Computed properties of Ni5Mn (P4/mmm)

This crystal was modelled from Ni5Cu (P4/mmm) by replacing Cu by Ag, then replacing Ag by Mn.

Method
The geometry is from r2SCAN (our DFT code, 500 eV cutoff) under symmetry constraints. Single-point runs followed with AM05+SOC (VASP). Values from PBEsol (our DFT code) and the machine-learned potential SevenNet-l3i5 follow a separate relaxation.

Computing times, on virtual CPUs of a shared AMD EPYC server
Method | k-points | One run
r2SCAN (our DFT code) | 15×15×4 | 78 s on 1 CPU
PBEsol (our DFT code) | 15×15×4 | 56 s on 1 CPU
AM05+SOC (VASP) | 15×15×4 | not given
r2SCAN (our DFT code, second run) | 15×15×4 | 54 s on 1 CPU
SevenNet-l3i5 | n/a | under 1 s on 1 CPU
PBEsol+DMFT (w2dynamics) | 20×20×6 | not given
One run is the wall time to compute the 6-atom cell from scratch, at fixed geometry with those k-points, plus any analysis of its bands, orbitals and charges, which differs between methods. DMFT's k-points and times are for primitive cells, which can have fewer atoms, and one run covers its bands and all the iterations of its loop.

r2SCAN tends to overstate a metal's moments. The formation energy's elemental references include antiferromagnetic fcc Mn. The density of states is a broadened average over interpolated bands, and can be 20% or more from the value at the Fermi level itself. The spins were started parallel, and another order may lie lower.

Structure
The crystal is tetragonal (P4/mmm). Its primitive cell in POSCAR format:
Ni5Mn
1.0
2.5417 0 0
0 2.5417 0
0 0 10.2868
Ni Mn
5 1
Direct
0 0 0
0 0 0.3247
0 0 0.6753
0.5 0.5 0.1617
0.5 0.5 0.8383
0.5 0.5 0.5

Properties
Property | Method and value
Formation energy (eV/atom) | r2SCAN gives −0.045, PBEsol gives 0.011, SevenNet-l3i5 gives 0.007
Spin moment per atom (μB) | r2SCAN gives 1.21, PBEsol gives 0.36, AM05+SOC gives 1.03
Volume per atom (Å³) | r2SCAN gives 11.08, PBEsol gives 10.32, SevenNet-l3i5 gives 10.81
Bulk modulus (GPa) | SevenNet-l3i5 gives 191
Density of states at E_F (states/eV per atom) | r2SCAN gives 0.91, PBEsol gives 1.66, AM05+SOC gives 1.57
Highest phonon at Γ (cm⁻¹) | r2SCAN gives 291, SevenNet-l3i5 gives 271

It has no band gap in r2SCAN, and the states at the Fermi level are mainly Ni d. Dynamical mean-field theory (PBEsol+DMFT in w2dynamics; U = 6 eV and J = 0.76 eV on Mn d; U = 8.5 eV and J = 0.93 eV on Ni d) describes the paramagnet at 600 K. Such results depend on U and J. The paramagnet is a metal whose carriers scatter off the localised d electrons of Mn, so no mass enhancement is given. It has unscreened d moments of up to 3.3 μB.

Stability
At 0 K, r2SCAN finds no imaginary vibration at the zone centre.